Relaxed structures: Hf2Sn2TeS3Se4

Biaxial strain was applied to a sheet of Hf2Sn2TeS3Se4 in its plane. Positive strain is tensile. Only the atoms relaxed in the strained cells.

A sheet of Hf2Sn2TeS3Se4, -2% biaxial strain in its plane, relaxed in PBE (VASP):
12
Lattice="3.6845 6.6833 0 -7.369 0 0 0 0 16.1713" pbc="T T F"
Te 0 4.354 6.202
S -5.533 1.021 6.542
S -1.837 1.021 6.542
S -3.685 4.403 6.655
Hf -3.685 6.641 7.841
Hf -3.685 0.127 7.899
Sn -1.829 3.443 8.211
Sn 1.829 3.443 8.211
Se 0 2.074 9.638
Se -1.82 5.699 9.634
Se 1.82 5.699 9.634
Se -3.685 2.175 9.678

A sheet of Hf2Sn2TeS3Se4, -1% biaxial strain in its plane, relaxed in PBE (VASP):
12
Lattice="3.7221 6.7515 0 -7.4442 0 0 0 0 16.1713" pbc="T T F"
Te 0 4.358 6.239
S -5.592 0.976 6.517
S -1.852 0.976 6.517
S -3.722 4.441 6.691
Hf -3.722 6.717 7.817
Hf -3.722 0.128 7.85
Sn -1.852 3.529 8.266
Sn 1.852 3.529 8.266
Se 0 2.091 9.614
Se -3.722 2.181 9.647
Se -1.834 5.792 9.632
Se 1.834 5.792 9.632

A sheet of Hf2Sn2TeS3Se4, +1% biaxial strain in its plane, relaxed in PBE (VASP):
12
Lattice="3.7973 6.8879 0 -7.5946 0 0 0 0 16.1713" pbc="T T F"
Te 0 4.407 6.285
S -5.705 0.868 6.493
S -1.889 0.868 6.493
S -3.797 4.543 6.747
Hf -3.797 0.113 7.814
Hf -3.797 6.863 7.811
Sn -1.894 3.688 8.322
Sn 1.894 3.688 8.322
Se -3.797 2.233 9.564
Se 0 2.158 9.559
Se -1.867 5.949 9.639
Se 1.867 5.949 9.639

A sheet of Hf2Sn2TeS3Se4, +2% biaxial strain in its plane, relaxed in PBE (VASP):
12
Lattice="3.8349 6.9561 0 -7.6698 0 0 0 0 16.1713" pbc="T T F"
Te 0 4.456 6.297
S -5.761 0.83 6.498
S -1.909 0.83 6.498
S -3.835 4.604 6.765
Hf -3.835 0.106 7.811
Hf -3.835 6.935 7.816
Sn -1.915 3.751 8.329
Sn 1.915 3.751 8.329
Se 0 2.19 9.533
Se -3.835 2.26 9.527
Se -1.884 6.012 9.642
Se 1.884 6.012 9.642
